Trigonal Ga6NP3Sb2 from first principles

This crystal was modelled from Al6NP3Sb2 (P3m1; itself made from AlP by substitution) by replacing Al by Ga.

How was it computed?
Structure relaxed by r2SCAN in the program VASP. Relaxed separately: PBE (VASP) and the machine-learned potential MACE-MPA-0.

Computing times, on virtual CPUs of a shared server
Method | k-points | Work | Runs | Total CPU time
r2SCAN (VASP) | 8×8×2 to 10×10×2 | 5 cells of 12 atoms, relaxed | 30 | 3.4 h
PBE (VASP) | 8×8×2 to 10×10×2 | 5 cells of 12 atoms, relaxed | 23 | 87 min
SCAN (VASP) | 8×8×2 to 10×10×2 | 5 cells of 12 atoms, fixed geometry | 17 | 4.7 h
MACE-MPA-0 | n/a | 5 cells of 12 atoms, relaxed, some with phonons and elastic constants | 240 | 3 min
This crystal was computed as one of a series. A total includes any relaxation, mostly from another method's geometry, and further runs for band edges, spin states, other properties or references, whose cells and meshes can differ.

A machine-learned potential finds that this structure, once disturbed, distorts and gains at least 38 meV per atom. The density of states is a broadened average over interpolated bands, and can be 20% or more from the value at the Fermi level itself. The formation energy's elemental references include orthorhombic P.

Where are the atoms?
The crystal is trigonal (P3m1). Its primitive cell in POSCAR format:
Ga6NP3Sb2
1.0
3.9166 0 0
-1.9583 3.3919 0
0 0 19.3382
N Ga P Sb
1 6 3 2
Direct
0.3333 0.6667 0.0493
0 0 0.0257
0.3333 0.6667 0.15
0.6667 0.3333 0.3125
0 0 0.4734
0.3333 0.6667 0.6678
0.6667 0.3333 0.8647
0.6667 0.3333 0.1914
0 0 0.3532
0 0 0.9023
0.3333 0.6667 0.5332
0.6667 0.3333 0.7266

What does the calculation predict?
Property | r2SCAN | PBE | MACE-MPA-0
Formation energy (eV/atom) | −0.195 | −0.116 | −0.151
Volume per atom (Å³) | 21.41 | 22.15 | 21.88
Bulk modulus (GPa) | n/a | n/a | 63
Density of states within 0.4 eV of E_F (states/eV per atom) | 0.06 | 0.08 | n/a

It has no band gap in r2SCAN, and the states at the Fermi level are mainly Sb p and Ga p. With 12×12×3 k-points in place of 9×9×2, r2SCAN gives a density of states within 0.4 eV of E_F of 0.08 states/eV per atom.

What is known of its stability?
At 0 K, MACE-MPA-0 finds it unstable, with imaginary vibration in a supercell of 48 atoms (down to 95i cm⁻¹).